Relaxed structures: Si2CGe

One point defect at a time was put into Si2CGe: C vacancy; Ge-on-C antisite; C-on-Ge antisite. The perfect cell has 28 atoms. Its lattice was held, and the atoms relaxed.

A neutral C vacancy in Si2CGe (R3m), 28-atom cell, relaxed in PBE (VASP):
{"group": "R3", "cell": {"a": 9.409, "c": 17.736}, "sites": [["C", "9b", 0.0474, 0.2319, 0.6228], ["C", "9b", 0.1434, 0.7082, 0.9543], ["Ge", "3a", 0, 0, 0.5886], ["Ge", "9b", 0.044, 0.2343, 0.2489], ["Ge", "9b", 0.1247, 0.7183, 0.5856], ["Si", "3a", 0, 0, 0.4505], ["Si", "3a", 0, 0, 0.9764], ["Si", "9b", 0.034, 0.178, 0.1096], ["Si", "9b", 0.0606, 0.2499, 0.7297], ["Si", "9b", 0.1452, 0.7279, 0.4495], ["Si", "9b", 0.147, 0.7292, 0.0609]]}

A neutral Ge-on-C antisite in Si2CGe (R3m), 28-atom cell, relaxed in PBE (VASP):
{"group": "R3", "cell": {"a": 9.409, "c": 17.736}, "sites": [["C", "9b", 0.0442, 0.2286, 0.6187], ["C", "9b", 0.143, 0.7049, 0.9473], ["Ge", "3a", 0, 0, 0.5826], ["Ge", "3a", 0, 0, 0.9513], ["Ge", "9b", 0.0438, 0.2405, 0.2475], ["Ge", "9b", 0.1171, 0.7218, 0.5784], ["Si", "3a", 0, 0, 0.0821], ["Si", "3a", 0, 0, 0.4448], ["Si", "9b", 0.0495, 0.2364, 0.726], ["Si", "9b", 0.0526, 0.2512, 0.1134], ["Si", "9b", 0.1396, 0.7175, 0.4443], ["Si", "9b", 0.1439, 0.7114, 0.0542]]}

A neutral C-on-Ge antisite in Si2CGe (R3m), 28-atom cell, relaxed in PBE (VASP):
{"group": "R3", "cell": {"a": 9.409, "c": 17.736}, "sites": [["C", "3a", 0, 0, 0.012], ["C", "3a", 0, 0, 0.3789], ["C", "9b", 0.0372, 0.1902, 0.0417], ["C", "9b", 0.151, 0.7177, 0.381], ["Ge", "9b", 0.0571, 0.245, 0.6747], ["Ge", "9b", 0.1324, 0.7138, 0.012], ["Si", "3a", 0, 0, 0.4853], ["Si", "3a", 0, 0, 0.8932], ["Si", "9b", 0.0403, 0.2391, 0.5356], ["Si", "9b", 0.0423, 0.2224, 0.1493], ["Si", "9b", 0.138, 0.7121, 0.8759], ["Si", "9b", 0.1509, 0.7147, 0.49]]}
